Relaxed structures: GdSb

In GdSb, one Sb atom in 16 was replaced by Pb or Bi. All runs used one cell of 32 atoms, in which the atoms and the lattice relaxed.

Pb substituting for Sb in GdSb (Fm-3m), 1 in 16, spin-polarized, relaxed in PBEsol:
{"group": "Im-3m", "cell": {"a": 12.352}, "sites": [["Gd", "8c", 0.25, 0.25, 0.25], ["Gd", "12d", 0, 0.25, 0.5], ["Gd", "12e", 0, 0, 0.252], ["Pb", "2a", 0, 0, 0], ["Sb", "6b", 0, 0, 0.5], ["Sb", "24h", 0, 0.2501, 0.2501]]}

Bi substituting for Sb in GdSb (Fm-3m), 1 in 16, spin-polarized, relaxed in PBEsol:
{"group": "Im-3m", "cell": {"a": 12.359}, "sites": [["Bi", "2a", 0, 0, 0], ["Gd", "8c", 0.25, 0.25, 0.25], ["Gd", "12d", 0, 0.25, 0.5], ["Gd", "12e", 0, 0, 0.2523], ["Sb", "6b", 0, 0, 0.5], ["Sb", "24h", 0, 0.2501, 0.2501]]}
